Relaxed structures: HfTa3O8

Hydrostatic pressure was applied to HfTa3O8. The atoms and the lattice relaxed at each pressure.

HfTa3O8 (R-3), unstable to distortion according to a learned potential, relaxed in PBEsol (VASP):
{"group": "R-3", "cell": {"a": 7.275, "c": 8.475}, "sites": [["Hf", "3b", 0, 0, 0.5], ["O", "6c", 0, 0, 0.1657], ["O", "18f", 0.0373, 0.2757, 0.6115], ["Ta", "9d", 0, 0.5, 0.5]]}

HfTa3O8 (R-3), unstable to distortion according to a learned potential, relaxed in PBE (CP2K):
{"group": "R-3", "cell": {"a": 7.293, "c": 8.54}, "sites": [["Hf", "3b", 0, 0, 0.5], ["O", "6c", 0, 0, 0.1662], ["O", "18f", 0.039, 0.2772, 0.6118], ["Ta", "9d", 0, 0.5, 0.5]]}

HfTa3O8 (R-3), at 1.5 GPa, relaxed in PBEsol (VASP):
{"group": "R-3", "cell": {"a": 7.27, "c": 8.44}, "sites": [["Hf", "3b", 0, 0, 0.5], ["O", "6c", 0, 0, 0.166], ["O", "18f", 0.0366, 0.2754, 0.6113], ["Ta", "9d", 0, 0.5, 0.5]]}

HfTa3O8 (R-3), at 1.5 GPa, relaxed in PBE (CP2K):
{"group": "R-3", "cell": {"a": 7.286, "c": 8.507}, "sites": [["Hf", "3b", 0, 0, 0.5], ["O", "6c", 0, 0, 0.1666], ["O", "18f", 0.0384, 0.277, 0.6116], ["Ta", "9d", 0, 0.5, 0.5]]}

HfTa3O8 (R-3), at 3 GPa, relaxed in PBEsol (VASP):
{"group": "R-3", "cell": {"a": 7.264, "c": 8.409}, "sites": [["Hf", "3b", 0, 0, 0.5], ["O", "6c", 0, 0, 0.1663], ["O", "18f", 0.0359, 0.2751, 0.6112], ["Ta", "9d", 0, 0.5, 0.5]]}

HfTa3O8 (R-3), at 3 GPa, relaxed in PBE (CP2K):
{"group": "R-3", "cell": {"a": 7.277, "c": 8.481}, "sites": [["Hf", "3b", 0, 0, 0.5], ["O", "6c", 0, 0, 0.1667], ["O", "18f", 0.0379, 0.2767, 0.6116], ["Ta", "9d", 0, 0.5, 0.5]]}

HfTa3O8 (R-3), at 4.5 GPa, relaxed in PBEsol (VASP):
{"group": "R-3", "cell": {"a": 7.258, "c": 8.378}, "sites": [["Hf", "3b", 0, 0, 0.5], ["O", "6c", 0, 0, 0.1666], ["O", "18f", 0.0352, 0.2748, 0.611], ["Ta", "9d", 0, 0.5, 0.5]]}

HfTa3O8 (R-3), at 4.5 GPa, relaxed in PBE (CP2K):
{"group": "R-3", "cell": {"a": 7.266, "c": 8.46}, "sites": [["Hf", "3b", 0, 0, 0.5], ["O", "6c", 0, 0, 0.1666], ["O", "18f", 0.0374, 0.2765, 0.6115], ["Ta", "9d", 0, 0.5, 0.5]]}
